Relaxed structures: InPS2Se2

In InPS2Se2, every In atom was replaced by Al, Sc or Ga. Each began in the structure of InPS2Se2, and the atoms and the lattice relaxed within its symmetry.

InPS2Se2 (C2), relaxed in WC (GPAW):
{"group": "C2", "cell": {"a": 8.123, "b": 9.165, "c": 5.679, "beta": 133.82}, "sites": [["In", "2a", 0, 0.9972, 0], ["P", "2b", 0, 0.2437, 0.5], ["S", "4c", 0.2343, 0.1262, 0.9241], ["Se", "4c", 0.1952, 0.374, 0.4319]]}

InPS2Se2 (C2), relaxed in r2SCAN+D3(BJ) (our DFT code):
{"group": "C2", "cell": {"a": 8.137, "b": 9.276, "c": 5.728, "beta": 133.91}, "sites": [["In", "2a", 0, 0.9981, 0], ["P", "2b", 0, 0.2433, 0.5], ["S", "4c", 0.2297, 0.1289, 0.9215], ["Se", "4c", 0.1996, 0.3711, 0.4434]]}

InPS2Se2 (C2), relaxed in LDA (CP2K):
{"group": "C2", "cell": {"a": 7.95, "b": 9.148, "c": 5.597, "beta": 133.86}, "sites": [["In", "2a", 0, 0.9984, 0], ["P", "2b", 0, 0.2429, 0.5], ["S", "4c", 0.2406, 0.126, 0.9273], ["Se", "4c", 0.1951, 0.3741, 0.4267]]}

AlPS2Se2 (C2), relaxed in WC (GPAW):
{"group": "C2", "cell": {"a": 8.006, "b": 8.855, "c": 5.574, "beta": 133.91}, "sites": [["Al", "2a", 0, 0.9977, 0], ["P", "2b", 0, 0.7557, 0.5], ["S", "4c", 0.2217, 0.8783, 0.5037], ["Se", "4c", 0.2202, 0.6243, 0.9708]]}

AlPS2Se2 (C2), relaxed in r2SCAN+D3(BJ) (our DFT code):
{"group": "C2", "cell": {"a": 7.997, "b": 8.974, "c": 5.58, "beta": 134.13}, "sites": [["Al", "2a", 0, 0.0026, 0], ["P", "2b", 0, 0.2438, 0.5], ["S", "4c", 0.2181, 0.1236, 0.9374], ["Se", "4c", 0.2239, 0.374, 0.4791]]}

AlPS2Se2 (C2), relaxed in LDA (CP2K):
{"group": "C2", "cell": {"a": 7.789, "b": 8.945, "c": 5.441, "beta": 134.09}, "sites": [["Al", "2a", 0, 0.0022, 0], ["P", "2b", 0, 0.2433, 0.5], ["S", "4c", 0.2292, 0.122, 0.946], ["Se", "4c", 0.2215, 0.376, 0.4641]]}

ScPS2Se2 (C2), relaxed in PBEsol (our DFT code):
{"group": "C2", "cell": {"a": 7.995, "b": 7.533, "c": 6.115, "beta": 128.91}, "sites": [["P", "2b", 0, 0.7245, 0.5], ["S", "4c", 0.2075, 0.5705, 0.4966], ["Sc", "2a", 0, 0.1321, 0], ["Se", "4c", 0.2055, 0.872, 0.9085]]}

ScPS2Se2 (C2), relaxed in WC (GPAW):
{"group": "C2", "cell": {"a": 7.988, "b": 7.537, "c": 6.103, "beta": 128.85}, "sites": [["P", "2b", 0, 0.7246, 0.5], ["S", "4c", 0.2075, 0.5706, 0.4953], ["Sc", "2a", 0, 0.1313, 0], ["Se", "4c", 0.2064, 0.8722, 0.9101]]}

ScPS2Se2 (C2), relaxed in r2SCAN+D3(BJ) (our DFT code):
{"group": "C2", "cell": {"a": 7.989, "b": 7.643, "c": 6.117, "beta": 128.72}, "sites": [["P", "2b", 0, 0.7251, 0.5], ["S", "4c", 0.2068, 0.5764, 0.4937], ["Sc", "2a", 0, 0.1285, 0], ["Se", "4c", 0.2055, 0.8676, 0.9082]]}

ScPS2Se2 (C2), relaxed in LDA (CP2K):
{"group": "C2", "cell": {"a": 7.825, "b": 7.568, "c": 5.9, "beta": 128.49}, "sites": [["P", "2b", 0, 0.7248, 0.5], ["S", "4c", 0.2056, 0.5733, 0.4843], ["Sc", "2a", 0, 0.1296, 0], ["Se", "4c", 0.2107, 0.8703, 0.9206]]}

GaPS2Se2 (C2), relaxed in WC (GPAW):
{"group": "C2", "cell": {"a": 7.929, "b": 9.045, "c": 5.521, "beta": 133.92}, "sites": [["Ga", "2a", 0, 0.999, 0], ["P", "2b", 0, 0.2438, 0.5], ["S", "4c", 0.2271, 0.1256, 0.9423], ["Se", "4c", 0.2191, 0.3738, 0.4628]]}

GaPS2Se2 (C2), relaxed in r2SCAN+D3(BJ) (our DFT code):
{"group": "C2", "cell": {"a": 7.931, "b": 9.077, "c": 5.544, "beta": 133.99}, "sites": [["Ga", "2a", 0, 0.0002, 0], ["P", "2b", 0, 0.2435, 0.5], ["S", "4c", 0.2219, 0.1265, 0.9401], ["Se", "4c", 0.2234, 0.3724, 0.4744]]}

GaPS2Se2 (C2), relaxed in LDA (CP2K):
{"group": "C2", "cell": {"a": 7.696, "b": 9.091, "c": 5.391, "beta": 133.9}, "sites": [["Ga", "2a", 0, 0.0004, 0], ["P", "2b", 0, 0.243, 0.5], ["S", "4c", 0.2338, 0.125, 0.9485], ["Se", "4c", 0.2211, 0.3741, 0.4586]]}

GaPS2Se2 (C2), held on the lattice of InPS2Se2, relaxed in r2SCAN (our DFT code):
{"group": "C2", "cell": {"a": 8.317, "b": 9.286, "c": 5.816, "beta": 133.85}, "sites": [["Ga", "2a", 0, 0.0001, 0], ["P", "2b", 0, 0.2433, 0.5], ["S", "4c", 0.2002, 0.1278, 0.9203], ["Se", "4c", 0.2261, 0.3712, 0.4994]]}

GaPS2Se2 (C2), held on the lattice of InPS2Se2, relaxed in PBEsol (our DFT code):
{"group": "C2", "cell": {"a": 8.155, "b": 9.165, "c": 5.699, "beta": 133.83}, "sites": [["Ga", "2a", 0, 0.0001, 0], ["P", "2b", 0, 0.2437, 0.5], ["S", "4c", 0.2109, 0.1267, 0.9295], ["Se", "4c", 0.2244, 0.3722, 0.4857]]}

GaPS2Se2 (C2), held on the lattice of InPS2Se2, relaxed in WC (GPAW):
{"group": "C2", "cell": {"a": 8.122, "b": 9.166, "c": 5.679, "beta": 133.81}, "sites": [["Ga", "2a", 0, 0.9992, 0], ["P", "2b", 0, 0.2436, 0.5], ["S", "4c", 0.2148, 0.1268, 0.9313], ["Se", "4c", 0.2226, 0.3725, 0.4797]]}

GaPS2Se2 (C2), held on the lattice of InPS2Se2, relaxed in r2SCAN+D3(BJ) (our DFT code):
{"group": "C2", "cell": {"a": 8.134, "b": 9.277, "c": 5.726, "beta": 133.89}, "sites": [["Ga", "2a", 0, 0.0004, 0], ["P", "2b", 0, 0.243, 0.5], ["S", "4c", 0.2085, 0.1276, 0.9269], ["Se", "4c", 0.2265, 0.3714, 0.492]]}

GaPS2Se2 (C2), held on the lattice of InPS2Se2, relaxed in LDA (CP2K):
{"group": "C2", "cell": {"a": 7.947, "b": 9.151, "c": 5.596, "beta": 133.85}, "sites": [["Ga", "2a", 0, 0.0006, 0], ["P", "2b", 0, 0.2428, 0.5], ["S", "4c", 0.2194, 0.126, 0.9352], ["Se", "4c", 0.2246, 0.373, 0.4779]]}
